Relaxed structures from a DFT study of Rh on W's site in WS2 (P63/mmc)

They can include metastable forms and reference structures, such as a clean host or a free molecule. Learned potentials proposed many of the starting structures, and made any amorphous part.

A periodic cell (RhS76W37, charge -1), relaxed in r2SCAN+rVV10:
114
Lattice="-11.0967 -8.2372 0 -12.6819 5.4914 0 -6.341 0 -12.4942" pbc="T T T"
S -28.298 -1.961 -11.083
S -7.955 0.935 -10.966
S -15.761 3.595 -10.959
S -23.734 -4.574 -10.924
S -14.331 -4.567 -10.875
S -20.595 -4.512 -10.89
S -25.293 -1.834 -10.926
S -22.171 -1.798 -10.911
S -19.013 -1.816 -10.881
S -15.862 -1.834 -10.878
S -12.682 -1.834 -10.91
S -9.517 -1.82 -10.937
S -23.787 0.939 -10.914
S -20.605 0.943 -10.923
S -17.424 0.916 -10.92
S -14.236 0.902 -10.92
S -11.087 0.926 -10.938
S -19.007 3.665 -10.946
S -17.467 -4.683 -10.695
Rh -17.245 -6.885 -9.575
W -14.226 -6.454 -9.384
W -25.319 -3.679 -9.373
W -23.753 -0.889 -9.354
W -11.083 -0.902 -9.362
W -7.94 -0.876 -9.4
W -15.82 1.815 -9.364
W -12.653 1.831 -9.358
W -22.19 1.861 -9.361
W -19.008 1.854 -9.373
W -9.556 1.908 -9.361
W -17.326 4.539 -9.424
W -12.697 -3.66 -9.347
W -22.185 -3.627 -9.342
W -19.066 -3.599 -9.256
W -15.911 -3.621 -9.262
W -20.599 -0.865 -9.346
W -17.433 -0.882 -9.327
W -14.251 -0.906 -9.347
S -15.767 -7.381 -7.862
S -7.831 1.042 -7.931
S -18.997 3.71 -7.853
S -14.295 -4.609 -7.793
S -11.094 -4.55 -7.794
S -20.644 -4.546 -7.756
S -25.326 -1.84 -7.814
S -22.183 -1.79 -7.783
S -15.835 -1.765 -7.759
S -12.666 -1.828 -7.794
S -9.483 -1.789 -7.807
S -14.235 0.921 -7.791
S -11.076 0.921 -7.786
S -20.6 0.969 -7.798
S -17.431 0.959 -7.791
S -15.803 3.64 -7.812
S -12.665 3.664 -7.791
S -19.041 -1.74 -7.749
S -17.47 -4.351 -7.622
S -17.433 -6.405 -4.683
S -14.264 -6.406 -4.678
S -11.095 -6.407 -4.675
S -22.191 -3.66 -4.679
S -19.022 -3.66 -4.681
S -15.847 -3.66 -4.679
S -12.681 -3.661 -4.676
S -9.511 -3.66 -4.678
S -20.608 -0.914 -4.678
S -17.434 -0.916 -4.68
S -14.263 -0.916 -4.676
S -11.095 -0.917 -4.678
S -7.924 -0.913 -4.682
S -4.753 -0.914 -4.681
S -19.021 1.832 -4.68
S -15.85 1.83 -4.679
S -12.68 1.829 -4.679
S -9.507 1.829 -4.683
S -14.266 4.578 -4.679
W -12.679 -7.322 -3.115
W -20.605 -4.577 -3.12
W -17.435 -4.574 -3.121
W -14.265 -4.575 -3.114
W -11.095 -4.576 -3.115
W -7.925 -4.574 -3.118
W -22.191 -1.83 -3.115
W -19.021 -1.83 -3.12
W -15.849 -1.831 -3.116
W -12.679 -1.832 -3.114
W -9.509 -1.83 -3.117
W -6.339 -1.829 -3.119
W -17.436 0.916 -3.118
W -14.265 0.915 -3.117
W -11.094 0.915 -3.119
W -7.922 0.915 -3.12
W -4.754 0.916 -3.118
W -15.851 3.661 -3.118
W -12.681 3.66 -3.12
S -14.266 -6.406 -1.556
S -11.093 -6.407 -1.552
S -22.191 -3.666 -1.559
S -19.02 -3.66 -1.558
S -15.851 -3.66 -1.554
S -12.678 -3.661 -1.551
S -9.511 -3.66 -1.553
S -6.34 -3.66 -1.557
S -20.602 -0.912 -1.558
S -17.435 -0.915 -1.557
S -14.264 -0.915 -1.554
S -11.093 -0.915 -1.554
S -7.923 -0.914 -1.557
S -4.754 -0.915 -1.557
S -15.851 1.831 -1.557
S -12.679 1.83 -1.557
S -9.507 1.829 -1.56
S -6.339 1.833 -1.558
S -14.265 4.575 -1.556

A periodic cell (RhS76W37, charge +1), relaxed in r2SCAN+rVV10:
114
Lattice="-11.0967 -8.2372 0 -12.6819 5.4914 0 -6.341 0 -12.4942" pbc="T T T"
S -17.433 -4.446 -10.964
S -9.51 -1.851 -10.952
S -19.021 3.581 -10.951
S -15.85 3.647 -10.951
S -15.945 -7.326 -10.858
S -23.772 -4.588 -10.93
S -20.587 -4.597 -10.925
S -14.287 -4.598 -10.923
S -25.38 -1.854 -10.936
S -22.208 -1.85 -10.934
S -19.031 -1.799 -10.936
S -15.834 -1.795 -10.937
S -12.671 -1.845 -10.932
S -23.79 0.898 -10.933
S -20.627 0.892 -10.934
S -17.424 0.906 -10.938
S -14.249 0.916 -10.933
S -11.075 0.895 -10.935
S -7.825 0.909 -10.851
W -14.274 -6.447 -9.371
Rh -17.432 -6.154 -9.371
W -25.371 -3.678 -9.371
W -22.184 -3.677 -9.371
W -12.69 -3.678 -9.371
W -19.011 -3.612 -9.371
W -15.861 -3.609 -9.371
W -7.896 -1.034 -9.371
W -23.794 -0.933 -9.371
W -20.63 -0.925 -9.371
W -17.43 -0.902 -9.371
W -14.244 -0.911 -9.371
W -11.079 -0.933 -9.371
W -22.207 1.82 -9.371
W -19.025 1.789 -9.371
W -15.84 1.829 -9.371
W -12.662 1.821 -9.371
W -9.501 1.796 -9.371
W -17.467 4.46 -9.371
S -15.943 -7.327 -7.884
S -7.826 0.91 -7.892
S -20.586 -4.596 -7.818
S -14.286 -4.598 -7.819
S -11.107 -4.593 -7.81
S -17.433 -4.445 -7.777
S -25.38 -1.853 -7.807
S -9.51 -1.851 -7.79
S -22.207 -1.85 -7.809
S -19.031 -1.799 -7.807
S -15.833 -1.795 -7.805
S -12.67 -1.845 -7.81
S -20.627 0.892 -7.808
S -17.424 0.906 -7.805
S -14.249 0.916 -7.809
S -11.075 0.895 -7.807
S -19.021 3.581 -7.791
S -15.849 3.647 -7.791
S -12.675 3.65 -7.812
S -17.436 -6.404 -4.681
S -14.268 -6.408 -4.685
S -11.097 -6.406 -4.687
S -22.193 -3.661 -4.684
S -19.021 -3.659 -4.682
S -15.852 -3.66 -4.682
S -12.683 -3.661 -4.686
S -9.51 -3.661 -4.685
S -20.607 -0.915 -4.683
S -17.437 -0.915 -4.681
S -14.268 -0.915 -4.684
S -11.096 -0.914 -4.687
S -7.924 -0.913 -4.686
S -4.755 -0.913 -4.684
S -19.023 1.829 -4.683
S -15.853 1.831 -4.683
S -12.682 1.832 -4.685
S -9.509 1.83 -4.687
S -14.267 4.576 -4.684
W -12.681 -7.321 -3.126
W -20.608 -4.576 -3.124
W -17.437 -4.575 -3.121
W -14.266 -4.577 -3.123
W -11.096 -4.575 -3.126
W -7.926 -4.577 -3.123
W -22.193 -1.83 -3.125
W -19.023 -1.83 -3.121
W -15.852 -1.83 -3.121
W -12.681 -1.829 -3.127
W -9.51 -1.829 -3.127
W -6.34 -1.83 -3.124
W -17.437 0.916 -3.122
W -14.267 0.916 -3.124
W -11.096 0.916 -3.126
W -7.925 0.917 -3.123
W -4.755 0.916 -3.122
W -15.852 3.661 -3.123
W -12.681 3.662 -3.123
S -14.264 -6.408 -1.562
S -11.096 -6.405 -1.566
S -22.193 -3.659 -1.563
S -19.023 -3.661 -1.561
S -15.85 -3.661 -1.562
S -12.681 -3.659 -1.565
S -9.512 -3.659 -1.565
S -6.341 -3.661 -1.562
S -20.61 -0.916 -1.561
S -17.437 -0.915 -1.561
S -14.265 -0.915 -1.564
S -11.095 -0.915 -1.567
S -7.925 -0.915 -1.565
S -4.755 -0.915 -1.563
S -15.851 1.831 -1.563
S -12.681 1.829 -1.565
S -9.511 1.831 -1.564
S -6.34 1.831 -1.561
S -14.266 4.579 -1.563

A periodic cell (RhS76W37, charge -3), relaxed in r2SCAN+rVV10:
114
Lattice="-11.0967 -8.2372 0 -12.6819 5.4914 0 -6.341 0 -12.4942" pbc="T T T"
S -15.682 -7.371 -11.022
S -25.297 -1.853 -10.965
S -9.568 -1.872 -10.959
S -11.158 0.893 -10.967
S -8.091 0.871 -11.018
S -15.798 3.618 -10.96
S -23.755 -4.587 -10.926
S -20.588 -4.54 -10.897
S -14.286 -4.548 -10.895
S -19.007 -1.854 -10.89
S -15.875 -1.859 -10.893
S -22.172 -1.825 -10.92
S -12.708 -1.84 -10.924
S -23.789 0.903 -10.924
S -20.607 0.914 -10.931
S -17.441 0.908 -10.925
S -14.278 0.896 -10.929
S -19.024 3.662 -10.948
S -17.438 -4.731 -10.713
Rh -17.435 -7.045 -9.568
W -14.133 -6.389 -9.387
W -25.342 -3.674 -9.378
W -22.184 -3.651 -9.355
W -12.686 -3.66 -9.355
W -23.767 -0.934 -9.363
W -20.595 -0.9 -9.356
W -14.286 -0.914 -9.355
W -11.119 -0.924 -9.376
W -8.019 -0.923 -9.42
W -22.204 1.822 -9.372
W -19.026 1.843 -9.381
W -15.848 1.823 -9.37
W -12.689 1.806 -9.369
W -9.643 1.855 -9.387
W -17.346 4.568 -9.421
W -19.045 -3.641 -9.278
W -15.833 -3.642 -9.278
W -17.439 -0.903 -9.338
S -15.815 -7.283 -7.922
S -7.957 0.961 -7.928
S -19.025 3.706 -7.864
S -20.634 -4.582 -7.786
S -14.242 -4.588 -7.787
S -11.091 -4.583 -7.801
S -25.325 -1.859 -7.787
S -22.181 -1.82 -7.795
S -19.031 -1.788 -7.767
S -15.85 -1.792 -7.764
S -12.689 -1.829 -7.8
S -9.53 -1.836 -7.816
S -20.603 0.94 -7.81
S -17.449 0.946 -7.803
S -14.275 0.915 -7.8
S -11.133 0.891 -7.788
S -12.68 3.65 -7.807
S -15.835 3.657 -7.815
S -17.44 -4.44 -7.653
S -17.439 -6.407 -4.692
S -14.267 -6.406 -4.684
S -11.098 -6.407 -4.678
S -22.196 -3.659 -4.683
S -19.024 -3.662 -4.692
S -15.851 -3.663 -4.689
S -12.68 -3.662 -4.68
S -9.515 -3.662 -4.679
S -20.613 -0.916 -4.68
S -17.438 -0.918 -4.687
S -14.265 -0.919 -4.68
S -11.098 -0.919 -4.68
S -7.93 -0.916 -4.687
S -4.758 -0.914 -4.689
S -19.026 1.83 -4.685
S -15.853 1.829 -4.684
S -12.683 1.83 -4.682
S -9.512 1.829 -4.687
S -14.268 4.578 -4.683
W -12.683 -7.322 -3.116
W -20.608 -4.575 -3.123
W -17.439 -4.576 -3.128
W -14.267 -4.575 -3.119
W -11.098 -4.578 -3.114
W -7.929 -4.576 -3.119
W -22.197 -1.831 -3.115
W -19.024 -1.833 -3.123
W -15.854 -1.834 -3.122
W -12.68 -1.834 -3.114
W -9.513 -1.832 -3.117
W -6.343 -1.831 -3.124
W -17.44 0.914 -3.123
W -14.267 0.913 -3.12
W -11.097 0.913 -3.121
W -7.925 0.915 -3.125
W -4.76 0.916 -3.125
W -15.854 3.662 -3.124
W -12.684 3.66 -3.12
S -14.273 -6.406 -1.559
S -22.193 -3.664 -1.556
S -19.023 -3.663 -1.561
S -15.856 -3.663 -1.558
S -6.341 -3.66 -1.558
S -20.606 -0.915 -1.558
S -17.439 -0.917 -1.561
S -14.27 -0.918 -1.556
S -11.096 -0.916 -1.552
S -7.925 -0.915 -1.559
S -4.758 -0.915 -1.562
S -15.855 1.83 -1.561
S -12.682 1.829 -1.557
S -9.511 1.83 -1.562
S -6.343 1.832 -1.562
S -14.27 4.574 -1.556
S -11.099 -6.409 -1.547
S -12.681 -3.665 -1.548
S -9.514 -3.663 -1.549

A periodic cell (RhS76W37, charge -2, atomic moments summing to 0.8 μB), relaxed in r2SCAN+rVV10:
114
Lattice="-11.0967 -8.2372 0 -12.6819 5.4914 0 -6.341 0 -12.4942" pbc="T T T"
S -15.682 -7.391 -11.033
S -9.563 -1.861 -10.95
S -11.142 0.904 -10.951
S -8.068 0.876 -11.009
S -15.797 3.616 -10.955
S -23.754 -4.579 -10.924
S -14.302 -4.554 -10.887
S -20.589 -4.538 -10.891
S -25.309 -1.844 -10.946
S -22.178 -1.818 -10.914
S -19.014 -1.84 -10.884
S -15.874 -1.847 -10.886
S -12.707 -1.836 -10.919
S -23.796 0.914 -10.918
S -20.613 0.922 -10.926
S -17.442 0.911 -10.92
S -14.271 0.903 -10.924
S -19.027 3.661 -10.944
S -17.446 -4.715 -10.7
Rh -17.413 -7.006 -9.565
W -14.174 -6.403 -9.378
W -25.342 -3.674 -9.373
W -23.768 -0.917 -9.357
W -20.604 -0.888 -9.351
W -14.279 -0.907 -9.35
W -11.117 -0.92 -9.369
W -8.007 -0.914 -9.412
W -22.207 1.831 -9.366
W -19.026 1.846 -9.376
W -15.846 1.824 -9.365
W -12.687 1.822 -9.363
W -9.611 1.86 -9.376
W -17.351 4.563 -9.416
W -12.692 -3.657 -9.35
W -22.187 -3.646 -9.349
W -19.04 -3.63 -9.268
W -15.862 -3.632 -9.272
W -17.442 -0.896 -9.332
S -15.812 -7.313 -7.893
S -7.938 0.965 -7.912
S -19.025 3.706 -7.858
S -20.634 -4.575 -7.776
S -14.262 -4.592 -7.786
S -11.099 -4.573 -7.796
S -25.334 -1.851 -7.793
S -22.187 -1.813 -7.789
S -19.04 -1.772 -7.76
S -15.848 -1.78 -7.76
S -12.689 -1.827 -7.794
S -9.526 -1.826 -7.809
S -20.608 0.947 -7.803
S -14.269 0.921 -7.795
S -11.123 0.902 -7.789
S -17.448 0.951 -7.797
S -15.833 3.655 -7.811
S -12.679 3.658 -7.8
S -17.449 -4.406 -7.643
S -17.437 -6.404 -4.689
S -14.266 -6.405 -4.683
S -11.096 -6.406 -4.677
S -22.192 -3.659 -4.682
S -19.023 -3.66 -4.687
S -15.849 -3.66 -4.685
S -12.681 -3.66 -4.679
S -9.513 -3.661 -4.679
S -20.61 -0.914 -4.681
S -17.436 -0.916 -4.684
S -14.264 -0.916 -4.679
S -11.097 -0.917 -4.679
S -7.927 -0.914 -4.686
S -4.755 -0.913 -4.687
S -19.024 1.832 -4.684
S -15.851 1.83 -4.683
S -12.681 1.831 -4.682
S -9.51 1.83 -4.685
S -14.267 4.578 -4.682
W -12.682 -7.321 -3.117
W -20.606 -4.575 -3.122
W -17.437 -4.573 -3.126
W -14.267 -4.574 -3.118
W -11.097 -4.576 -3.115
W -7.926 -4.575 -3.12
W -22.193 -1.83 -3.116
W -19.023 -1.83 -3.123
W -15.851 -1.832 -3.121
W -12.68 -1.832 -3.115
W -9.51 -1.83 -3.118
W -6.341 -1.828 -3.124
W -17.438 0.916 -3.122
W -14.266 0.915 -3.12
W -11.096 0.915 -3.12
W -7.924 0.916 -3.124
W -4.756 0.917 -3.124
W -15.853 3.662 -3.123
W -12.682 3.662 -3.121
S -14.27 -6.405 -1.559
S -11.096 -6.407 -1.552
S -22.192 -3.663 -1.558
S -19.021 -3.66 -1.562
S -15.853 -3.66 -1.557
S -12.68 -3.662 -1.551
S -9.512 -3.661 -1.553
S -6.341 -3.659 -1.56
S -20.605 -0.913 -1.559
S -17.437 -0.914 -1.561
S -14.267 -0.915 -1.557
S -11.094 -0.914 -1.555
S -7.924 -0.914 -1.56
S -4.756 -0.914 -1.562
S -15.852 1.831 -1.561
S -12.68 1.831 -1.558
S -9.508 1.83 -1.562
S -6.34 1.833 -1.563
S -14.268 4.575 -1.559

A periodic cell (RhS76W37, atomic moments summing to 0.9 μB), relaxed in r2SCAN+rVV10:
114
Lattice="-11.0967 -8.2372 0 -12.6819 5.4914 0 -6.341 0 -12.4942" pbc="T T T"
S -15.682 -7.443 -11.062
S -9.539 -1.856 -10.953
S -7.992 0.879 -10.996
S -19.022 3.639 -10.962
S -15.792 3.597 -10.964
S -23.75 -4.59 -10.935
S -20.581 -4.556 -10.89
S -14.336 -4.586 -10.884
S -25.324 -1.853 -10.934
S -12.697 -1.861 -10.927
S -22.187 -1.834 -10.922
S -19.02 -1.834 -10.894
S -15.869 -1.849 -10.892
S -23.802 0.908 -10.926
S -20.62 0.915 -10.936
S -17.437 0.901 -10.936
S -14.256 0.892 -10.935
S -11.11 0.896 -10.946
S -17.461 -4.661 -10.74
Rh -17.323 -6.824 -9.598
W -14.251 -6.465 -9.384
W -25.341 -3.693 -9.38
W -22.188 -3.662 -9.354
W -12.707 -3.683 -9.356
W -23.772 -0.919 -9.365
W -20.618 -0.897 -9.36
W -14.261 -0.919 -9.362
W -11.102 -0.933 -9.377
W -7.957 -0.919 -9.416
W -22.205 1.828 -9.375
W -19.024 1.83 -9.386
W -15.841 1.807 -9.377
W -12.674 1.817 -9.373
W -9.554 1.835 -9.375
W -17.369 4.531 -9.428
W -19.035 -3.61 -9.267
W -15.906 -3.632 -9.27
W -17.442 -0.896 -9.342
S -15.824 -7.366 -7.884
S -7.881 0.97 -7.918
S -19.018 3.68 -7.86
S -20.624 -4.588 -7.778
S -14.299 -4.62 -7.793
S -11.105 -4.582 -7.804
S -25.348 -1.859 -7.818
S -22.194 -1.825 -7.796
S -19.048 -1.753 -7.766
S -15.841 -1.772 -7.773
S -12.683 -1.849 -7.805
S -9.504 -1.825 -7.82
S -20.613 0.937 -7.812
S -17.443 0.94 -7.804
S -14.255 0.909 -7.807
S -11.101 0.891 -7.807
S -15.832 3.633 -7.821
S -12.676 3.643 -7.803
S -17.459 -4.337 -7.615
S -17.436 -6.404 -4.687
S -14.267 -6.406 -4.684
S -11.097 -6.406 -4.682
S -22.192 -3.659 -4.685
S -19.024 -3.659 -4.685
S -15.848 -3.658 -4.682
S -12.683 -3.66 -4.682
S -9.513 -3.66 -4.685
S -20.609 -0.914 -4.684
S -17.436 -0.915 -4.684
S -14.266 -0.915 -4.682
S -11.097 -0.916 -4.684
S -7.927 -0.913 -4.688
S -4.756 -0.913 -4.688
S -19.024 1.832 -4.686
S -15.853 1.831 -4.686
S -12.682 1.83 -4.687
S -9.509 1.83 -4.688
S -14.268 4.578 -4.686
W -12.682 -7.321 -3.122
W -20.607 -4.576 -3.126
W -17.437 -4.573 -3.126
W -14.266 -4.574 -3.12
W -11.097 -4.575 -3.122
W -7.927 -4.574 -3.125
W -22.193 -1.83 -3.122
W -19.023 -1.829 -3.125
W -15.851 -1.83 -3.121
W -12.681 -1.83 -3.121
W -9.511 -1.829 -3.124
W -6.342 -1.829 -3.127
W -17.439 0.917 -3.125
W -14.267 0.916 -3.124
W -11.096 0.916 -3.125
W -7.924 0.916 -3.126
W -4.756 0.917 -3.125
W -15.853 3.662 -3.126
W -12.682 3.661 -3.127
S -14.268 -6.406 -1.563
S -11.095 -6.406 -1.559
S -22.193 -3.665 -1.567
S -19.023 -3.66 -1.565
S -15.852 -3.66 -1.561
S -12.679 -3.66 -1.558
S -9.512 -3.659 -1.561
S -6.343 -3.659 -1.564
S -20.606 -0.912 -1.565
S -17.438 -0.913 -1.563
S -14.266 -0.914 -1.561
S -11.095 -0.914 -1.562
S -7.926 -0.914 -1.564
S -4.757 -0.914 -1.566
S -15.853 1.832 -1.565
S -12.681 1.831 -1.565
S -9.51 1.83 -1.566
S -6.341 1.833 -1.565
S -14.267 4.574 -1.565

A periodic cell (RhS76W37, charge +2, atomic moments summing to 0.8 μB), relaxed in r2SCAN+rVV10:
114
Lattice="-11.0967 -8.2372 0 -12.6819 5.4914 0 -6.341 0 -12.4942" pbc="T T T"
S -15.829 -7.297 -10.942
S -23.783 -4.528 -10.928
S -20.606 -4.525 -10.906
S -17.457 -4.536 -10.855
S -14.306 -4.529 -10.906
S -25.363 -1.789 -10.928
S -22.206 -1.783 -10.922
S -19.04 -1.768 -10.917
S -15.874 -1.771 -10.919
S -12.707 -1.791 -10.927
S -9.551 -1.797 -10.938
S -7.982 0.943 -10.944
S -23.803 0.962 -10.925
S -20.629 0.965 -10.927
S -17.458 0.968 -10.928
S -14.285 0.964 -10.926
S -11.129 0.956 -10.932
S -19.041 3.709 -10.935
S -15.848 3.696 -10.937
Rh -17.457 -6.484 -9.465
W -14.259 -6.379 -9.356
W -25.37 -3.619 -9.364
W -22.204 -3.613 -9.357
W -12.707 -3.617 -9.358
W -23.79 -0.864 -9.361
W -20.63 -0.858 -9.359
W -17.456 -0.852 -9.355
W -14.281 -0.865 -9.361
W -11.124 -0.874 -9.366
W -7.972 -0.877 -9.384
W -22.215 1.876 -9.364
W -19.043 1.885 -9.368
W -15.872 1.878 -9.365
W -12.701 1.883 -9.364
W -9.555 1.86 -9.359
W -17.427 4.615 -9.381
W -19.031 -3.576 -9.335
W -15.881 -3.577 -9.334
S -7.942 0.98 -7.851
S -15.864 -7.262 -7.844
S -20.616 -4.533 -7.796
S -14.295 -4.534 -7.795
S -11.116 -4.527 -7.796
S -25.362 -1.794 -7.797
S -22.209 -1.781 -7.794
S -12.703 -1.786 -7.796
S -9.537 -1.783 -7.802
S -6.361 -1.764 -7.821
S -19.045 -1.746 -7.784
S -15.866 -1.747 -7.785
S -20.627 0.975 -7.799
S -17.46 0.98 -7.797
S -14.285 0.968 -7.801
S -11.131 0.952 -7.798
S -15.862 3.707 -7.801
S -12.693 3.707 -7.796
S -17.454 -4.396 -7.712
S -17.436 -6.409 -4.677
S -14.267 -6.411 -4.68
S -11.096 -6.409 -4.681
S -22.19 -3.664 -4.68
S -19.019 -3.663 -4.678
S -15.851 -3.662 -4.677
S -12.682 -3.664 -4.68
S -9.51 -3.663 -4.68
S -20.605 -0.917 -4.68
S -17.435 -0.918 -4.678
S -14.266 -0.918 -4.679
S -11.095 -0.918 -4.68
S -7.925 -0.917 -4.68
S -4.754 -0.917 -4.68
S -19.022 1.829 -4.679
S -15.851 1.828 -4.679
S -12.68 1.827 -4.68
S -9.508 1.825 -4.681
S -14.266 4.573 -4.68
W -12.68 -7.325 -3.121
W -20.605 -4.579 -3.12
W -17.435 -4.578 -3.117
W -14.265 -4.579 -3.118
W -11.095 -4.578 -3.121
W -7.926 -4.578 -3.119
W -22.191 -1.833 -3.121
W -19.021 -1.833 -3.118
W -15.85 -1.832 -3.117
W -12.68 -1.833 -3.12
W -9.511 -1.833 -3.119
W -6.34 -1.833 -3.119
W -17.436 0.913 -3.118
W -14.265 0.913 -3.119
W -11.094 0.912 -3.12
W -7.924 0.912 -3.117
W -4.754 0.912 -3.118
W -15.851 3.658 -3.12
W -12.68 3.658 -3.121
S -14.265 -6.41 -1.559
S -11.095 -6.409 -1.562
S -22.19 -3.664 -1.561
S -19.022 -3.663 -1.559
S -15.849 -3.664 -1.557
S -12.679 -3.663 -1.558
S -9.512 -3.663 -1.558
S -6.341 -3.664 -1.559
S -20.607 -0.918 -1.56
S -17.436 -0.917 -1.558
S -14.265 -0.917 -1.558
S -11.095 -0.918 -1.559
S -7.926 -0.918 -1.558
S -4.754 -0.918 -1.559
S -15.851 1.828 -1.559
S -12.68 1.829 -1.56
S -9.51 1.828 -1.559
S -6.339 1.828 -1.558
S -14.266 4.573 -1.56

A periodic cell (RhS76W37, charge -1), relaxed in r2SCAN+rVV10:
114
Lattice="-11.0967 -8.2372 0 -12.6819 5.4914 0 -6.341 0 -12.4942" pbc="T T T"
S -15.697 -7.438 -11.012
S -23.768 -4.589 -10.936
S -14.344 -4.6 -10.901
S -20.635 -4.541 -10.93
S -17.476 -4.537 -10.884
S -25.331 -1.852 -10.926
S -22.198 -1.811 -10.932
S -19.046 -1.799 -10.928
S -15.868 -1.804 -10.926
S -12.7 -1.847 -10.927
S -9.532 -1.828 -10.939
S -23.809 0.922 -10.929
S -20.627 0.937 -10.932
S -17.451 0.921 -10.933
S -14.257 0.901 -10.934
S -11.104 0.907 -10.945
S -7.929 0.952 -10.905
S -15.805 3.6 -10.946
S -19.03 3.668 -10.924
Rh -17.267 -6.935 -9.404
W -14.257 -6.478 -9.373
W -25.342 -3.694 -9.372
W -12.722 -3.676 -9.367
W -22.206 -3.645 -9.368
W -19.085 -3.619 -9.352
W -15.937 -3.616 -9.353
W -23.776 -0.905 -9.369
W -20.62 -0.881 -9.368
W -17.453 -0.894 -9.364
W -14.271 -0.913 -9.367
W -11.107 -0.92 -9.37
W -7.974 -0.896 -9.376
W -22.215 1.843 -9.37
W -19.032 1.838 -9.372
W -15.844 1.802 -9.371
W -12.674 1.818 -9.37
W -9.572 1.891 -9.371
W -17.352 4.532 -9.38
S -7.908 0.971 -7.863
S -15.722 -7.427 -7.763
S -14.339 -4.607 -7.829
S -11.125 -4.569 -7.808
S -20.643 -4.546 -7.798
S -17.477 -4.484 -7.789
S -25.336 -1.853 -7.817
S -22.2 -1.81 -7.804
S -19.051 -1.786 -7.796
S -15.864 -1.792 -7.799
S -12.697 -1.845 -7.81
S -9.526 -1.823 -7.804
S -20.625 0.942 -7.807
S -17.452 0.929 -7.804
S -14.257 0.904 -7.805
S -11.102 0.908 -7.796
S -15.811 3.608 -7.802
S -12.675 3.649 -7.803
S -19.028 3.675 -7.829
S -17.434 -6.406 -4.689
S -14.264 -6.405 -4.682
S -11.096 -6.405 -4.681
S -22.194 -3.659 -4.684
S -19.022 -3.66 -4.689
S -15.851 -3.66 -4.688
S -12.683 -3.661 -4.683
S -9.513 -3.66 -4.683
S -20.609 -0.914 -4.685
S -17.437 -0.914 -4.687
S -14.266 -0.915 -4.683
S -11.097 -0.916 -4.683
S -7.926 -0.914 -4.686
S -4.754 -0.917 -4.683
S -19.023 1.832 -4.684
S -15.851 1.831 -4.682
S -12.682 1.831 -4.683
S -9.509 1.83 -4.687
S -14.267 4.578 -4.681
W -12.68 -7.321 -3.119
W -20.606 -4.576 -3.126
W -17.436 -4.575 -3.128
W -14.267 -4.574 -3.121
W -11.097 -4.574 -3.119
W -7.927 -4.575 -3.124
W -22.193 -1.83 -3.121
W -19.022 -1.83 -3.127
W -15.852 -1.831 -3.124
W -12.681 -1.831 -3.121
W -9.511 -1.83 -3.122
W -6.341 -1.83 -3.123
W -17.438 0.916 -3.123
W -14.266 0.915 -3.122
W -11.096 0.916 -3.124
W -7.924 0.916 -3.126
W -4.754 0.916 -3.124
W -15.851 3.662 -3.12
W -12.682 3.662 -3.122
S -14.266 -6.405 -1.56
S -11.094 -6.405 -1.557
S -22.191 -3.664 -1.563
S -19.021 -3.66 -1.565
S -15.853 -3.66 -1.562
S -12.681 -3.66 -1.557
S -9.512 -3.659 -1.558
S -6.343 -3.66 -1.561
S -20.605 -0.914 -1.563
S -17.438 -0.915 -1.563
S -14.268 -0.915 -1.561
S -11.095 -0.914 -1.56
S -7.925 -0.914 -1.562
S -4.755 -0.914 -1.561
S -15.852 1.83 -1.561
S -12.68 1.831 -1.561
S -9.508 1.831 -1.565
S -6.339 1.833 -1.565
S -14.266 4.578 -1.558

A periodic cell (RhS36W17, charge -1), relaxed in r2SCAN+rVV10:
54
Lattice="9.5115 0 0 4.7557 8.2372 0 0 0 12.4942" pbc="T T T"
S 7.707 0.751 1.354
S 4.644 0.876 1.534
S 6.324 3.617 1.531
S 4.72 6.325 1.514
S 10.999 6.348 1.521
S 7.885 6.394 1.506
S 3.078 3.605 1.586
S 9.441 3.672 1.629
S 1.438 0.852 1.67
W 6.29 1.753 3.018
W 12.624 7.242 3.008
W 3.113 1.749 3.143
W 4.707 4.512 3.091
W 7.85 4.632 3.119
W 6.3 7.169 3.113
W 9.443 7.293 3.103
W 11.016 4.609 3.154
Rh 9.863 2.118 3.323
S 8.046 0.942 4.407
S 4.759 0.889 4.649
S 6.317 3.573 4.625
S 4.67 6.349 4.633
S 1.603 0.796 4.732
S 3.133 3.627 4.672
S 7.89 6.402 4.723
S 11.081 6.46 4.661
S 9.449 3.842 4.784
S 3.162 1.824 7.803
S 6.334 1.823 7.805
S 9.501 1.825 7.803
S 4.748 4.568 7.805
S 7.914 4.571 7.808
S 11.088 4.573 7.803
S 6.331 7.316 7.807
S 9.503 7.318 7.808
S 12.672 7.319 7.804
W 1.581 0.915 9.363
W 4.753 0.916 9.365
W 7.922 0.914 9.367
W 3.166 3.659 9.363
W 6.337 3.657 9.365
W 9.508 3.661 9.362
W 4.75 6.405 9.363
W 7.922 6.406 9.366
W 11.096 6.407 9.366
S 3.16 1.824 10.924
S 6.334 1.822 10.929
S 9.503 1.826 10.924
S 4.745 4.568 10.922
S 7.918 4.569 10.923
S 11.088 4.569 10.922
S 6.33 7.318 10.923
S 9.505 7.316 10.925
S 12.674 7.316 10.927
